Relaxed structures: Cd2SSe

One point defect at a time was put into Cd2SSe: Cd vacancy (site 2 of 4); Cd vacancy (site 3 of 4); Li interstitial. The perfect cell has 32 atoms. Its lattice was held, and the atoms relaxed.

Cd2SSe (Cm), relaxed in r2SCAN:
{"group": "Cm", "cell": {"a": 15.674, "b": 4.253, "c": 7.361, "beta": 117.98}, "sites": [["Cd", "2a", 0.0001, 0, 0.3278], ["Cd", "2a", 0.2445, 0.5, 0.4011], ["Cd", "2a", 0.2559, 0, 0.9323], ["Cd", "2a", 0.5, 0, 0.8393], ["S", "2a", 0.0593, 0.5, 0.2262], ["S", "2a", 0.3146, 0.5, 0.1494], ["Se", "2a", 0.0647, 0, 0.7315], ["Se", "2a", 0.3092, 0, 0.6406]]}

A neutral Cd vacancy (site 2 of 4) in Cd2SSe (Cm), 32-atom cell, relaxed in r2SCAN:
31
Lattice="-3.4497 -4.253 6.5026 3.4497 -4.253 -6.5026 12.224 -4.253 6.4938" pbc="T T T"
Se 6.106 -4.253 -2.345
Se 1.94 -4.253 -1.947
Se 9.793 -6.381 -1.739
Cd 0.579 -6.311 -1.023
Cd 0.579 -2.195 -1.023
Cd 4.139 -4.253 -0.523
S 4.404 -6.362 0.941
S 4.404 -2.144 0.941
S 12.29 -8.506 1.066
S 0.171 -6.354 1.448
S 0.171 -2.152 1.448
S 7.958 -8.506 1.483
S 8.011 -4.253 1.489
Cd 6.689 -6.364 2.125
Cd -1.076 -4.253 2.088
Cd 10.294 -8.506 2.567
Cd 2.405 -6.374 2.568
Cd 2.405 -2.132 2.568
Se 10.463 -10.616 4.199
Se 10.463 -6.395 4.199
Se 2.649 -4.253 4.17
Se -1.545 -4.253 4.732
Se 6.343 -6.377 4.764
Cd 4.95 -8.506 5.472
Cd 4.949 -4.253 5.476
Cd 0.763 -4.253 6.044
Cd 8.645 -10.707 6.153
Cd 8.645 -6.305 6.153
S 8.803 -8.506 7.475
Cd 3.239 -6.394 8.628
Cd 6.878 -8.506 9.152

A neutral Cd vacancy (site 2 of 4) in Cd2SSe (Cm), 32-atom cell, relaxed in PBEsol:
31
Lattice="-3.4168 -4.2131 6.4446 3.4168 -4.2131 -6.4446 12.1207 -4.2131 6.443" pbc="T T T"
Se 6.053 -4.213 -2.321
Se 1.928 -4.213 -1.975
Se 9.712 -6.323 -1.721
Cd 0.584 -6.233 -1.001
Cd 0.584 -2.193 -1.001
Cd 4.085 -4.213 -0.526
S 4.363 -6.3 0.931
S 4.363 -2.126 0.931
S 12.21 -8.426 1.084
S 0.157 -6.316 1.445
S 0.157 -2.11 1.445
S 7.892 -8.426 1.474
S 7.949 -4.213 1.484
Cd 6.628 -6.304 2.102
Cd -1.052 -4.213 2.065
Cd 10.207 -8.426 2.546
Cd 2.381 -6.315 2.541
Cd 2.381 -2.112 2.541
Se 2.622 -4.213 4.133
Se 10.379 -10.513 4.176
Se 10.379 -6.339 4.176
Se 6.295 -6.317 4.723
Se -1.541 -4.213 4.687
Cd 4.908 -8.426 5.429
Cd 4.901 -4.213 5.429
Cd 0.745 -4.213 5.988
Cd 8.569 -10.614 6.111
Cd 8.569 -6.239 6.111
S 8.736 -8.426 7.416
Cd 3.212 -6.336 8.547
Cd 6.83 -8.426 9.082

A neutral Cd vacancy (site 3 of 4) in Cd2SSe (Cm), 32-atom cell, relaxed in r2SCAN:
31
Lattice="-3.4497 -4.253 6.5026 3.4497 -4.253 -6.5026 12.224 -4.253 6.4938" pbc="T T T"
Cd 2.313 -4.253 -4.339
Se 5.879 -4.253 -2.244
Se 9.727 -6.339 -1.732
Se 2.218 -4.253 -1.71
Cd 0.673 -6.288 -1.089
Cd 0.673 -2.218 -1.089
S 12.252 -8.506 0.94
S 4.381 -6.382 0.957
S 4.381 -2.124 0.957
S 0.178 -6.387 1.424
S 0.178 -2.119 1.424
S 7.968 -8.506 1.476
S 7.978 -4.253 1.53
Cd 6.616 -6.385 2.109
Cd -1.068 -4.253 2.104
Cd 10.275 -8.506 2.574
Cd 2.481 -6.435 2.601
Cd 2.481 -2.071 2.601
Se 10.523 -10.614 4.169
Se 10.523 -6.397 4.169
Se 2.606 -4.253 4.154
Se -1.489 -4.253 4.727
Se 6.277 -6.42 4.771
Cd 4.76 -8.506 5.485
Cd 4.914 -4.253 5.451
Cd 8.626 -10.62 6.036
Cd 8.626 -6.392 6.036
Cd 0.793 -4.253 6.127
S 8.82 -8.506 7.467
Cd 3.166 -6.374 8.612
Cd 6.858 -8.506 9.116

A neutral Cd vacancy (site 3 of 4) in Cd2SSe (Cm), 32-atom cell, relaxed in PBEsol:
31
Lattice="-3.4168 -4.2131 6.4446 3.4168 -4.2131 -6.4446 12.1207 -4.2131 6.443" pbc="T T T"
Cd 2.293 -4.213 -4.288
Se 5.792 -4.213 -2.199
Se 9.638 -6.276 -1.716
Se 2.253 -4.213 -1.673
Cd 0.675 -6.214 -1.086
Cd 0.675 -2.212 -1.086
S 12.15 -8.426 0.946
S 4.339 -6.301 0.931
S 4.339 -2.126 0.931
S 0.185 -6.329 1.409
S 0.185 -2.097 1.409
S 7.894 -8.426 1.465
S 7.907 -4.213 1.521
Cd 6.55 -6.325 2.088
Cd -1.049 -4.213 2.084
Cd 10.18 -8.426 2.555
Cd 2.469 -6.39 2.58
Cd 2.469 -2.037 2.58
Se 10.435 -10.515 4.142
Se 10.435 -6.338 4.142
Se 2.578 -4.213 4.114
Se 6.221 -6.363 4.729
Se -1.471 -4.213 4.685
Cd 4.703 -8.426 5.436
Cd 4.865 -4.213 5.403
Cd 8.548 -10.522 5.991
Cd 8.548 -6.33 5.991
Cd 0.79 -4.213 6.084
S 8.751 -8.426 7.409
Cd 3.133 -6.314 8.533
Cd 6.8 -8.426 9.038

A neutral Li interstitial in Cd2SSe (Cm), 32-atom cell, relaxed in r2SCAN:
33
Lattice="-3.4497 -4.253 6.5026 3.4497 -4.253 -6.5026 12.224 -4.253 6.4938" pbc="T T T"
Se 6.055 -4.226 -2.338
Se 9.747 -6.379 -1.755
Se 1.981 -4.218 -1.752
Cd 0.577 -6.379 -0.988
Cd 4.287 -4.294 -0.365
S 12.225 -8.508 0.942
S 4.551 -6.379 0.993
S 4.406 -2.126 0.973
S 8.009 -8.533 1.476
S 8.009 -4.226 1.476
S 0.172 -2.126 1.468
S 0.174 -6.379 1.574
Cd 14.49 -8.571 2.05
Cd 6.854 -6.379 2.183
Cd 10.297 -8.536 2.612
Cd 2.608 -6.379 2.55
Cd 2.458 -2.126 2.631
Li -0.02 -6.379 4.046
Se 10.431 -6.379 4.14
Se 10.52 -10.632 4.212
Se 2.605 -4.28 4.164
Se 6.291 -6.379 4.755
Se -1.468 -4.288 4.751
Cd 4.924 -8.509 5.465
Cd 12.684 -6.379 5.451
Cd 4.924 -4.25 5.465
Cd 8.599 -10.632 6.039
Cd 8.586 -6.379 6.041
Cd 0.837 -4.212 6.138
S 8.775 -8.504 7.445
Cd 11.041 -8.441 8.552
Cd 3.255 -6.379 8.638
Cd 6.847 -8.475 9.114

A neutral Li interstitial in Cd2SSe (Cm), 32-atom cell, relaxed in PBEsol:
33
Lattice="-3.4168 -4.2131 6.4446 3.4168 -4.2131 -6.4446 12.1207 -4.2131 6.443" pbc="T T T"
Se 5.995 -4.185 -2.318
Se 9.656 -6.32 -1.737
Se 1.955 -4.184 -1.737
Cd 0.561 -6.32 -0.983
Cd 4.236 -4.253 -0.361
S 12.123 -8.426 0.942
S 4.52 -6.32 0.983
S 4.364 -2.107 0.969
S 7.941 -8.454 1.466
S 7.941 -4.186 1.466
S 0.163 -2.107 1.453
S 0.176 -6.32 1.552
Cd 14.371 -8.479 2.046
Cd 6.798 -6.32 2.167
Cd 2.585 -6.32 2.515
Cd 10.209 -8.454 2.591
Cd 2.424 -2.107 2.603
Li 0.067 -6.32 4.047
Se 10.341 -6.32 4.11
Se 2.578 -4.242 4.126
Se 10.419 -10.533 4.177
Se 6.242 -6.32 4.718
Se -1.462 -4.243 4.708
Cd 4.877 -8.427 5.419
Cd 12.582 -6.32 5.407
Cd 4.877 -4.212 5.419
Cd 8.52 -10.533 5.993
Cd 8.518 -6.32 6.001
Cd 0.819 -4.173 6.083
S 8.707 -8.426 7.387
Cd 10.955 -8.373 8.49
Cd 3.228 -6.32 8.561
Cd 6.793 -8.398 9.036
